Relaxed structures: ZrTi2Se6

Biaxial strain was applied to ZrTi2Se6 in the (001) plane. Positive strain is tensile. Indices refer to the conventional cell of the ordered crystal (C2/m). The atoms and the rest of the lattice relaxed, so that the only stress is the imposed one.

ZrTi2Se6 (C2/m), relaxed in rev-vdW-DF2 (Quantum ESPRESSO):
{"group": "C2/m", "cell": {"a": 16.282, "b": 3.603, "c": 7.587, "beta": 107.07}, "sites": [["Se", "4i", 0.0037, 0.5, 0.2617], ["Se", "4i", 0.1677, 0, 0.5767], ["Se", "4i", 0.172, 0, 0.0952], ["Ti", "4i", 0.1695, 0.5, 0.3362], ["Zr", "2a", 0, 0, 0]]}

ZrTi2Se6 (C2/m), -2% biaxial strain in the (001) plane, relaxed in r2SCAN+D3(BJ) (VASP):
{"group": "C2/m", "cell": {"a": 15.896, "b": 3.558, "c": 7.749, "beta": 106.05}, "sites": [["Se", "4i", 0.0004, 0.5, 0.2543], ["Se", "4i", 0.1647, 0, 0.5693], ["Se", "4i", 0.1752, 0, 0.1026], ["Ti", "4i", 0.1695, 0.5, 0.3362], ["Zr", "2a", 0, 0, 0]]}

ZrTi2Se6 (C2/m), -2% biaxial strain in the (001) plane, relaxed in rev-vdW-DF2 (Quantum ESPRESSO):
{"group": "C2/m", "cell": {"a": 15.954, "b": 3.532, "c": 7.783, "beta": 106.89}, "sites": [["Se", "4i", 0.0001, 0.5, 0.7441], ["Se", "4i", 0.1642, 0, 0.5708], ["Se", "4i", 0.1756, 0, 0.1015], ["Ti", "4i", 0.1694, 0.5, 0.3364], ["Zr", "2a", 0, 0, 0]]}

ZrTi2Se6 (C2/m), -1% biaxial strain in the (001) plane, relaxed in r2SCAN+D3(BJ) (VASP):
{"group": "C2/m", "cell": {"a": 16.06, "b": 3.595, "c": 7.646, "beta": 106.09}, "sites": [["Se", "4i", 0.0024, 0.5, 0.2573], ["Se", "4i", 0.1665, 0, 0.5724], ["Se", "4i", 0.1733, 0, 0.0994], ["Ti", "4i", 0.1695, 0.5, 0.3361], ["Zr", "2a", 0, 0, 0]]}

ZrTi2Se6 (C2/m), -1% biaxial strain in the (001) plane, relaxed in rev-vdW-DF2 (Quantum ESPRESSO):
{"group": "C2/m", "cell": {"a": 16.118, "b": 3.568, "c": 7.672, "beta": 106.91}, "sites": [["Se", "4i", 0.0019, 0.5, 0.2593], ["Se", "4i", 0.166, 0, 0.5742], ["Se", "4i", 0.1737, 0, 0.0979], ["Ti", "4i", 0.1694, 0.5, 0.3363], ["Zr", "2a", 0, 0, 0]]}

ZrTi2Se6 (C2/m), +1% biaxial strain in the (001) plane, relaxed in r2SCAN+D3(BJ) (VASP):
{"group": "C2/m", "cell": {"a": 16.385, "b": 3.667, "c": 7.498, "beta": 106.51}, "sites": [["Se", "4i", 0.0058, 0.5, 0.2614], ["Se", "4i", 0.1696, 0, 0.5765], ["Se", "4i", 0.1701, 0, 0.0948], ["Ti", "4i", 0.1695, 0.5, 0.3357], ["Zr", "2a", 0, 0, 0]]}

ZrTi2Se6 (C2/m), +1% biaxial strain in the (001) plane, relaxed in rev-vdW-DF2 (Quantum ESPRESSO):
{"group": "C2/m", "cell": {"a": 16.443, "b": 3.64, "c": 7.519, "beta": 107.31}, "sites": [["Se", "4i", 0.0054, 0.5, 0.2636], ["Se", "4i", 0.1692, 0, 0.5786], ["Se", "4i", 0.1704, 0, 0.093], ["Ti", "4i", 0.1695, 0.5, 0.336], ["Zr", "2a", 0, 0, 0]]}

ZrTi2Se6 (C2/m), +2% biaxial strain in the (001) plane, relaxed in r2SCAN+D3(BJ) (VASP):
{"group": "C2/m", "cell": {"a": 16.547, "b": 3.704, "c": 7.442, "beta": 106.83}, "sites": [["Se", "4i", 0.0074, 0.5, 0.2629], ["Se", "4i", 0.1686, 0, 0.0929], ["Se", "4i", 0.1711, 0, 0.5779], ["Ti", "4i", 0.1696, 0.5, 0.3355], ["Zr", "2a", 0, 0, 0]]}

ZrTi2Se6 (C2/m), +2% biaxial strain in the (001) plane, relaxed in rev-vdW-DF2 (Quantum ESPRESSO):
{"group": "C2/m", "cell": {"a": 16.606, "b": 3.676, "c": 7.457, "beta": 107.6}, "sites": [["Se", "4i", 0.0071, 0.5, 0.2653], ["Se", "4i", 0.1688, 0, 0.0908], ["Se", "4i", 0.1708, 0, 0.5802], ["Ti", "4i", 0.1696, 0.5, 0.3358], ["Zr", "2a", 0, 0, 0]]}

ZrTi2Se6 (C2/m), +2% biaxial strain in the (001) plane, other dimensions held, relaxed in r2SCAN+D3(BJ) (VASP):
{"group": "C2/m", "cell": {"a": 16.547, "b": 3.704, "c": 7.577, "beta": 106.57}, "sites": [["Se", "4i", 0.0069, 0.5, 0.2587], ["Se", "4i", 0.1692, 0, 0.0971], ["Se", "4i", 0.1705, 0, 0.5738], ["Ti", "4i", 0.1697, 0.5, 0.3355], ["Zr", "2a", 0, 0, 0]]}

ZrTi2Se6 (C2/m), +2% biaxial strain in the (001) plane, other dimensions held, relaxed in rev-vdW-DF2 (Quantum ESPRESSO):
{"group": "C2/m", "cell": {"a": 16.606, "b": 3.676, "c": 7.601, "beta": 107.39}, "sites": [["Se", "4i", 0.0064, 0.5, 0.2607], ["Se", "4i", 0.1694, 0, 0.0955], ["Se", "4i", 0.1702, 0, 0.5758], ["Ti", "4i", 0.1697, 0.5, 0.3358], ["Zr", "2a", 0, 0, 0]]}
